Relaxed structures: GaAl3Sb4

Films of GaAl3Sb4 with (11-20) faces were cut to different thicknesses. Each has the bulk's composition, and bare surfaces. Indices refer to the conventional cell of the ordered crystal (R3m). On the cubic axes of the simpler crystal in which Al and Ga aren't told apart, (11-20) is of the type {110}. The in-plane lattice was held at the bulk's, and all atoms relaxed.

GaAl3Sb4 (R3m), relaxed in PBEsol (VASP):
{"group": "R3m", "cell": {"a": 4.354, "c": 42.625}, "sites": [["Al", "3a", 0, 0, 0.5003], ["Al", "3a", 0, 0, 0.75], ["Al", "3a", 0, 0, 0.9997], ["Ga", "3a", 0, 0, 0.25], ["Sb", "3a", 0, 0, 0.1878], ["Sb", "3a", 0, 0, 0.4376], ["Sb", "3a", 0, 0, 0.6873], ["Sb", "3a", 0, 0, 0.9371]]}

The (11-20) surface of GaAl3Sb4 (R3m), 4.4 Å film, relaxed in PBEsol (VASP):
16
Lattice="14.4303 0.0025 0 -1.3151 7.4261 0 0 0 15.1778" pbc="T T F"
Sb 0.764 1.653 6.198
Sb 11.247 3.478 6.234
Sb 7.33 5.316 6.208
Sb 3.385 7.185 6.204
Al 3.17 1.622 7.336
Ga 9.731 5.354 7.309
Al 5.792 7.17 7.34
Al 13.664 3.507 7.352
Al 6.449 3.456 7.838
Al 2.512 5.335 7.842
Al 13.006 7.22 7.826
Ga 10.389 1.641 7.869
Sb 10.589 7.191 8.943
Sb 7.988 1.603 8.97
Sb 4.042 3.472 8.974
Sb 0.106 5.366 8.979

The (11-20) surface of GaAl3Sb4 (R3m), 6.5 Å film, relaxed in PBEsol (VASP):
24
Lattice="14.4303 0.0025 0 -1.3151 7.4261 0 0 0 17.3557" pbc="T T F"
Sb 0.637 1.354 6.229
Sb 7.212 5.081 6.236
Sb 3.26 6.922 6.233
Sb 11.114 3.211 6.254
Al 3.168 1.617 6.988
Al 13.659 3.479 6.981
Ga 9.735 5.352 6.965
Al 5.791 7.195 6.995
Al 0.141 0.309 8.678
Sb 7.988 1.642 8.678
Ga 10.642 2.13 8.678
Sb 4.046 3.49 8.678
Al 6.702 4.027 8.678
Sb 0.101 5.343 8.678
Al 2.757 5.873 8.678
Sb 10.604 7.188 8.678
Al 3.168 1.617 10.368
Al 13.659 3.479 10.374
Ga 9.735 5.352 10.391
Al 5.791 7.195 10.361
Sb 0.637 1.354 11.127
Sb 11.114 3.211 11.102
Sb 7.212 5.081 11.12
Sb 3.26 6.922 11.123

The (11-20) surface of GaAl3Sb4 (R3m), 8.7 Å film, relaxed in PBEsol (VASP):
32
Lattice="14.4303 0.0025 0 -1.3151 7.4261 0 0 0 19.5335" pbc="T T F"
Sb 0.637 1.364 6.183
Sb 11.111 3.207 6.245
Sb 7.216 5.086 6.188
Sb 3.265 6.93 6.194
Al 3.129 1.543 7.094
Al 13.624 3.404 7.102
Ga 9.7 5.287 7.064
Al 5.759 7.116 7.105
Al 0.081 0.188 8.525
Al 6.65 3.901 8.527
Al 2.709 5.755 8.535
Ga 10.575 2.009 8.571
Sb 7.948 1.558 8.767
Sb 4.012 3.41 8.753
Sb 0.07 5.271 8.763
Sb 10.564 7.111 8.751
Sb 0.728 1.557 10.77
Sb 11.221 3.398 10.782
Sb 7.291 5.271 10.766
Sb 3.354 7.123 10.781
Al 7.307 0.188 11.007
Al 3.366 2.042 10.998
Al -0.576 3.901 11.009
Ga 9.917 5.722 10.963
Al 6.416 3.403 12.429
Al 2.472 5.256 12.439
Al 12.966 7.117 12.432
Ga 10.357 1.574 12.469
Sb 7.873 1.373 13.345
Sb 3.922 3.217 13.339
Sb 10.453 6.92 13.289
Sb -0.02 5.077 13.351

The (11-20) surface of GaAl3Sb4 (R3m), 10.9 Å film, relaxed in PBEsol (VASP):
40
Lattice="14.4303 0.0025 0 -1.3151 7.4261 0 0 0 21.7113" pbc="T T F"
Sb 0.608 1.309 6.225
Sb 7.195 5.036 6.23
Sb 3.241 6.884 6.227
Sb 11.083 3.167 6.275
Al 3.114 1.516 7.066
Al 13.607 3.378 7.068
Ga 9.686 5.263 7.052
Al 5.747 7.093 7.072
Al 0.069 0.166 8.592
Ga 10.573 1.998 8.625
Al 6.646 3.879 8.59
Al 2.699 5.734 8.589
Sb 7.951 1.545 8.691
Sb 4.009 3.4 8.682
Sb 0.065 5.257 8.685
Sb 10.554 7.1 8.709
Al 7.275 0.122 10.856
Sb 0.699 1.488 10.856
Al 3.341 1.98 10.856
Sb 11.19 3.341 10.856
Al -0.602 3.836 10.856
Sb 7.26 5.201 10.856
Ga 9.882 5.667 10.856
Sb 3.32 7.054 10.856
Sb 7.951 1.545 13.02
Sb 4.009 3.4 13.03
Sb 0.065 5.257 13.026
Sb 10.554 7.1 13.002
Al 0.069 0.166 13.119
Ga 10.573 1.998 13.086
Al 6.646 3.879 13.121
Al 2.699 5.734 13.122
Al 3.114 1.516 14.645
Al 13.607 3.378 14.644
Al 5.747 7.093 14.64
Ga 9.686 5.263 14.659
Sb 11.083 3.167 15.436
Sb 0.608 1.309 15.487
Sb 7.195 5.036 15.481
Sb 3.241 6.884 15.484
